Crystal record: RuNbO4 (P21/c)

The starting structure is that of RuO2 (P4_2/mnm), with 1/2 of the Ru replaced by Nb in one ordered arrangement.

VASP relaxed the cell in PBEsol, with PBE PAW potentials (O, Nb_sv, Ru_pv), a 520 eV cutoff, Gaussian smearing of 0.1 eV. A copy was also relaxed with the machine-learned potential SevenNet-0.

Computing times, on virtual CPUs of a shared server
Method | k-points | One run
PBEsol (VASP) | 7×7×7 | 3.3 min on 4 CPUs
SCAN (VASP) | 7×7×7 | 4 min on 8 CPUs
SevenNet-0 | n/a | under 1 s on 1 CPU
One run is the wall time to compute the 12-atom cell from scratch, at fixed geometry with those k-points, plus any analysis of its bands, orbitals and charges, which differs between methods.

A machine-learned potential finds that this structure, once disturbed, distorts and gains at least 21 meV per atom. The density of states is a broadened average over interpolated bands, and can be 20% or more from the value at the Fermi level itself.

data_RuNbO4
_symmetry_space_group_name_H-M 'P21/c'
_symmetry_Int_Tables_number 14
_cell_length_a 5.603
_cell_length_b 4.827
_cell_length_c 5.562
_cell_angle_alpha 90
_cell_angle_beta 118.99
_cell_angle_gamma 90
loop_
_atom_site_label
_atom_site_fract_x
_atom_site_fract_y
_atom_site_fract_z
O1 0.1418 0.7945 0.3541
O2 0.352 0.2071 0.1394
Nb1 0 0 0
Ru1 0.5 0 0.5

Formation energy (eV/atom): PBEsol gives −1.999, SevenNet-0 gives −1.828
Volume per atom (Å³): PBEsol gives 10.96, SevenNet-0 gives 11.69
Bulk modulus (GPa): SevenNet-0 gives 206
Density of states within 0.4 eV of E_F (states/eV per atom): PBEsol gives 0.38

It has no band gap in PBEsol, and the states at the Fermi level are mainly Ru d.

At 0 K, SevenNet-0 finds it unstable, with imaginary vibration at the zone centre (down to 48i cm⁻¹).